Relaxed structures: Y2SiO5

In Y2SiO5, every Y atom was replaced by Ga or In. Each began in the structure of Y2SiO5, and the atoms and the lattice relaxed within its symmetry.

In2SiO5 (Pnma), relaxed in r2SCAN (VASP):
{"group": "Pnma", "cell": {"a": 8.474, "b": 6.499, "c": 7.801}, "sites": [["In", "4a", 0, 0, 0], ["In", "4c", 0.1612, 0.25, 0.4], ["O", "4c", 0.0003, 0.75, 0.4107], ["O", "4c", 0.0459, 0.25, 0.1661], ["O", "4c", 0.1416, 0.75, 0.1168], ["O", "8d", 0.2285, 0.0424, 0.8747], ["Si", "4c", 0.1718, 0.75, 0.3277]]}

In2SiO5 (Pnma), relaxed in PBEsol (VASP):
{"group": "Pnma", "cell": {"a": 8.477, "b": 6.5, "c": 7.805}, "sites": [["In", "4a", 0, 0, 0], ["In", "4c", 0.1608, 0.25, 0.3995], ["O", "4c", 0.0024, 0.25, 0.5916], ["O", "4c", 0.0449, 0.25, 0.1662], ["O", "4c", 0.1416, 0.75, 0.1155], ["O", "8d", 0.2286, 0.0415, 0.8751], ["Si", "4c", 0.171, 0.75, 0.3277]]}

In2SiO5 (Pnma), held on the lattice of Y2SiO5, relaxed in r2SCAN (VASP):
{"group": "Pnma", "cell": {"a": 8.824, "b": 6.797, "c": 7.969}, "sites": [["In", "4a", 0, 0, 0], ["In", "4c", 0.1602, 0.25, 0.3952], ["O", "4c", 0.0051, 0.75, 0.4265], ["O", "4c", 0.0458, 0.25, 0.1598], ["O", "4c", 0.1322, 0.75, 0.1265], ["O", "8d", 0.2356, 0.0448, 0.8803], ["Si", "4c", 0.1676, 0.75, 0.3357]]}

In2SiO5 (Pnma), held on the lattice of Y2SiO5, relaxed in PBEsol (VASP):
{"group": "Pnma", "cell": {"a": 8.798, "b": 6.771, "c": 7.948}, "sites": [["In", "4a", 0, 0, 0], ["In", "4c", 0.1609, 0.25, 0.396], ["O", "4c", 0.0025, 0.75, 0.4228], ["O", "4c", 0.0455, 0.25, 0.1606], ["O", "4c", 0.1338, 0.75, 0.1237], ["O", "8d", 0.2347, 0.0437, 0.8804], ["Si", "4c", 0.1677, 0.75, 0.3351]]}
